Relaxed structures: Ba3MgGe2

Films of Ba3MgGe2 were cut with (010) or (100) faces. Each has the bulk's composition, and bare surfaces. Indices refer to the conventional cell of the ordered crystal (Ibam). The in-plane lattice was held at the bulk's, and all atoms relaxed.

Ba3MgGe2 (Ibam), relaxed in PBEsol:
{"group": "Ibam", "cell": {"a": 7.645, "b": 15.32, "c": 6.88}, "sites": [["Ba", "4a", 0, 0, 0.25], ["Ba", "8j", 0.1922, 0.3195, 0.5], ["Ge", "8j", 0.21, 0.3903, 0], ["Mg", "4b", 0, 0.5, 0.25]]}

Ba3MgGe2 (Ibam), relaxed in r2SCAN+D3(BJ):
{"group": "Ibam", "cell": {"a": 7.749, "b": 15.349, "c": 6.937}, "sites": [["Ba", "4a", 0, 0, 0.25], ["Ba", "8j", 0.1911, 0.3195, 0.5], ["Ge", "8j", 0.2082, 0.3916, 0], ["Mg", "4b", 0, 0.5, 0.25]]}

The (010) surface of Ba3MgGe2 (Ibam), 7.7 Å film, relaxed in r2SCAN:
12
Lattice="7.0033 0 0 0 7.8387 0 0 0 18.5323" pbc="T T F"
Ba 3.502 1.453 6.583
Ba 0 6.386 6.583
Ge 0 1.606 7.634
Ge 3.502 6.233 7.634
Mg 1.751 0 9.266
Mg 5.252 0 9.266
Ba 1.751 3.919 9.266
Ba 5.252 3.919 9.266
Ge 3.502 1.606 10.898
Ge 0 6.233 10.898
Ba 0 1.453 11.949
Ba 3.502 6.386 11.949

The (010) surface of Ba3MgGe2 (Ibam), 7.7 Å film, relaxed in PBEsol:
12
Lattice="6.8803 0 0 0 7.6453 0 0 0 18.5323" pbc="T T F"
Ba 3.44 1.466 6.586
Ba 0 6.179 6.586
Ge 0 1.585 7.596
Ge 3.44 6.06 7.596
Mg 1.72 0 9.266
Mg 5.16 0 9.266
Ba 1.72 3.823 9.266
Ba 5.16 3.823 9.266
Ge 3.44 1.585 10.937
Ge 0 6.06 10.937
Ba 0 1.466 11.946
Ba 3.44 6.179 11.946

The (010) surface of Ba3MgGe2 (Ibam), 7.7 Å film, relaxed in r2SCAN+D3(BJ):
12
Lattice="6.9369 0 0 0 7.7494 0 0 0 18.5323" pbc="T T F"
Ba 3.468 1.467 6.557
Ba 0 6.282 6.557
Ge 0 1.594 7.605
Ge 3.468 6.155 7.605
Mg 1.734 0 9.266
Mg 5.203 0 9.266
Ba 1.734 3.875 9.266
Ba 5.203 3.875 9.266
Ge 3.468 1.594 10.927
Ge 0 6.155 10.927
Ba 0 1.467 11.976
Ba 3.468 6.282 11.976

The (100) surface of Ba3MgGe2 (Ibam), 11.5 Å film, relaxed in r2SCAN:
36
Lattice="7.0033 0 0 0 15.3909 0 0 0 23.8554" pbc="T T F"
Ba 3.502 1.94 6.016
Ba 0 13.451 6.016
Ge 0 1.315 6.364
Ge 3.502 14.076 6.364
Ba 1.751 7.695 8.026
Ba 5.252 7.695 8.026
Mg 1.751 0 8.211
Mg 5.252 0 8.211
Ba 0 2.971 9.119
Ba 3.502 12.42 9.119
Ge 3.502 1.695 9.591
Ge 0 13.696 9.591
Ge 0 6.2 10.25
Ge 3.502 9.191 10.25
Ba 3.502 4.887 10.516
Ba 0 10.504 10.516
Ba 1.751 0 11.928
Ba 5.252 0 11.928
Mg 1.751 7.695 11.928
Mg 5.252 7.695 11.928
Ba 0 4.887 13.34
Ba 3.502 10.504 13.34
Ge 3.502 6.2 13.606
Ge 0 9.191 13.606
Ge 0 1.695 14.264
Ge 3.502 13.696 14.264
Ba 3.502 2.971 14.736
Ba 0 12.42 14.736
Mg 1.751 0 15.644
Mg 5.252 0 15.644
Ba 1.751 7.695 15.829
Ba 5.252 7.695 15.829
Ge 3.502 1.315 17.491
Ge 0 14.076 17.491
Ba 0 1.94 17.839
Ba 3.502 13.451 17.839

The (100) surface of Ba3MgGe2 (Ibam), 11.5 Å film, relaxed in PBEsol:
36
Lattice="6.8803 0 0 0 15.3205 0 0 0 23.8554" pbc="T T F"
Ba 3.44 1.932 6.142
Ba 0 13.389 6.142
Ge 0 1.301 6.446
Ge 3.44 14.019 6.446
Ba 1.72 7.66 8.084
Ba 5.16 7.66 8.084
Mg 1.72 0 8.299
Mg 5.16 0 8.299
Ba 0 2.944 9.199
Ba 3.44 12.376 9.199
Ge 3.44 1.72 9.657
Ge 0 13.6 9.657
Ge 0 6.153 10.26
Ge 3.44 9.168 10.26
Ba 3.44 4.873 10.534
Ba 0 10.448 10.534
Ba 1.72 0 11.928
Ba 5.16 0 11.928
Mg 1.72 7.66 11.928
Mg 5.16 7.66 11.928
Ba 0 4.873 13.322
Ba 3.44 10.448 13.322
Ge 3.44 6.153 13.596
Ge 0 9.168 13.596
Ge 0 1.72 14.199
Ge 3.44 13.6 14.199
Ba 3.44 2.944 14.656
Ba 0 12.376 14.656
Mg 1.72 0 15.556
Mg 5.16 0 15.556
Ba 1.72 7.66 15.771
Ba 5.16 7.66 15.771
Ge 3.44 1.301 17.409
Ge 0 14.019 17.409
Ba 0 1.932 17.714
Ba 3.44 13.389 17.714

The (100) surface of Ba3MgGe2 (Ibam), 11.5 Å film, relaxed in r2SCAN+D3(BJ):
36
Lattice="6.9369 0 0 0 15.3488 0 0 0 23.8554" pbc="T T F"
Ba 3.468 1.95 6.044
Ba 0 13.399 6.044
Ge 0 1.315 6.391
Ge 3.468 14.034 6.391
Ba 1.734 7.674 8.027
Ba 5.203 7.674 8.027
Mg 1.734 0 8.236
Mg 5.203 0 8.236
Ba 0 2.961 9.159
Ba 3.468 12.388 9.159
Ge 3.468 1.703 9.61
Ge 0 13.646 9.61
Ge 0 6.18 10.256
Ge 3.468 9.169 10.256
Ba 3.468 4.882 10.511
Ba 0 10.467 10.511
Ba 1.734 0 11.928
Ba 5.203 0 11.928
Mg 1.734 7.674 11.928
Mg 5.203 7.674 11.928
Ba 0 4.882 13.344
Ba 3.468 10.467 13.344
Ge 3.468 6.18 13.6
Ge 0 9.169 13.6
Ge 0 1.703 14.246
Ge 3.468 13.646 14.246
Ba 3.468 2.961 14.696
Ba 0 12.388 14.696
Mg 1.734 0 15.62
Mg 5.203 0 15.62
Ba 1.734 7.674 15.828
Ba 5.203 7.674 15.828
Ge 3.468 1.315 17.464
Ge 0 14.034 17.464
Ba 0 1.95 17.811
Ba 3.468 13.399 17.811
